Relaxed structures: Zr6PtPd

One point defect at a time was put into Zr6PtPd: Pd-on-Zr antisite; Zr-on-Pd antisite. The perfect cell has 32 atoms. Its lattice was held, and the atoms relaxed.

Zr6PtPd (Pm-3), relaxed in r2SCAN+rVV10:
{"group": "Pm-3", "cell": {"a": 5.438}, "sites": [["Pd", "1a", 0, 0, 0], ["Pt", "1b", 0.5, 0.5, 0.5], ["Zr", "6g", 0, 0.2528, 0.5]]}

A neutral Pd-on-Zr antisite in Zr6PtPd (Pm-3), 32-atom cell, relaxed in r2SCAN:
{"group": "Imm2", "cell": {"a": 10.915, "b": 10.915, "c": 10.915}, "sites": [["Pd", "2b", 0, 0.5, 0.8776], ["Pd", "4d", 0, 0.2496, 0.0027], ["Pd", "4d", 0, 0.2522, 0.5013], ["Pt", "4c", 0.2467, 0.5, 0.2481], ["Pt", "4c", 0.2489, 0, 0.2455], ["Zr", "2a", 0, 0, 0.1263], ["Zr", "2a", 0, 0, 0.3755], ["Zr", "2a", 0, 0, 0.6256], ["Zr", "2a", 0, 0, 0.8727], ["Zr", "2b", 0, 0.5, 0.1178], ["Zr", "2b", 0, 0.5, 0.3754], ["Zr", "2b", 0, 0.5, 0.6377], ["Zr", "8e", 0.1257, 0.2529, 0.7516], ["Zr", "8e", 0.1264, 0.2534, 0.2502], ["Zr", "8e", 0.2457, 0.3765, 0.9974], ["Zr", "8e", 0.2468, 0.376, 0.4999]]}

A neutral Pd-on-Zr antisite in Zr6PtPd (Pm-3), 32-atom cell, relaxed in PBEsol:
{"group": "Imm2", "cell": {"a": 10.794, "b": 10.794, "c": 10.794}, "sites": [["Pd", "2a", 0, 0, 0.8767], ["Pd", "4d", 0, 0.2486, 0.5014], ["Pd", "4d", 0, 0.2507, 0.0022], ["Pt", "4c", 0.2477, 0, 0.2483], ["Pt", "4c", 0.2492, 0.5, 0.2462], ["Zr", "2a", 0, 0, 0.118], ["Zr", "2a", 0, 0, 0.3752], ["Zr", "2a", 0, 0, 0.6359], ["Zr", "2b", 0, 0.5, 0.126], ["Zr", "2b", 0, 0.5, 0.376], ["Zr", "2b", 0, 0.5, 0.6255], ["Zr", "2b", 0, 0.5, 0.8731], ["Zr", "8e", 0.1253, 0.2468, 0.7517], ["Zr", "8e", 0.1259, 0.2474, 0.2503], ["Zr", "8e", 0.2457, 0.1239, 0.9977], ["Zr", "8e", 0.2473, 0.1244, 0.4997]]}

A neutral Pd-on-Zr antisite in Zr6PtPd (Pm-3), 32-atom cell, relaxed in r2SCAN+rVV10:
{"group": "Imm2", "cell": {"a": 10.877, "b": 10.877, "c": 10.877}, "sites": [["Pd", "2b", 0, 0.5, 0.8774], ["Pd", "4d", 0, 0.2497, 0.0026], ["Pd", "4d", 0, 0.2521, 0.5013], ["Pt", "4c", 0.2469, 0.5, 0.2481], ["Pt", "4c", 0.249, 0, 0.2457], ["Zr", "2a", 0, 0, 0.1263], ["Zr", "2a", 0, 0, 0.3756], ["Zr", "2a", 0, 0, 0.6255], ["Zr", "2a", 0, 0, 0.8727], ["Zr", "2b", 0, 0.5, 0.1178], ["Zr", "2b", 0, 0.5, 0.3753], ["Zr", "2b", 0, 0.5, 0.6374], ["Zr", "8e", 0.1256, 0.2531, 0.7516], ["Zr", "8e", 0.1263, 0.2533, 0.2503], ["Zr", "8e", 0.2456, 0.3765, 0.9974], ["Zr", "8e", 0.2469, 0.3759, 0.4999]]}

A neutral Zr-on-Pd antisite in Zr6PtPd (Pm-3), 32-atom cell, relaxed in r2SCAN:
{"group": "Im-3", "cell": {"a": 10.915}, "sites": [["Pd", "6b", 0, 0, 0.5], ["Pt", "8c", 0.25, 0.25, 0.25], ["Zr", "2a", 0, 0, 0], ["Zr", "24g", 0, 0.2508, 0.3742], ["Zr", "24g", 0, 0.2529, 0.1299]]}

A neutral Zr-on-Pd antisite in Zr6PtPd (Pm-3), 32-atom cell, relaxed in PBEsol:
{"group": "Im-3", "cell": {"a": 10.794}, "sites": [["Pd", "6b", 0, 0, 0.5], ["Pt", "8c", 0.25, 0.25, 0.25], ["Zr", "2a", 0, 0, 0], ["Zr", "24g", 0, 0.2508, 0.3746], ["Zr", "24g", 0, 0.2528, 0.1291]]}

A neutral Zr-on-Pd antisite in Zr6PtPd (Pm-3), 32-atom cell, relaxed in r2SCAN+rVV10:
{"group": "Im-3", "cell": {"a": 10.877}, "sites": [["Pd", "6b", 0, 0, 0.5], ["Pt", "8c", 0.25, 0.25, 0.25], ["Zr", "2a", 0, 0, 0], ["Zr", "24g", 0, 0.2508, 0.3741], ["Zr", "24g", 0, 0.2529, 0.1299]]}
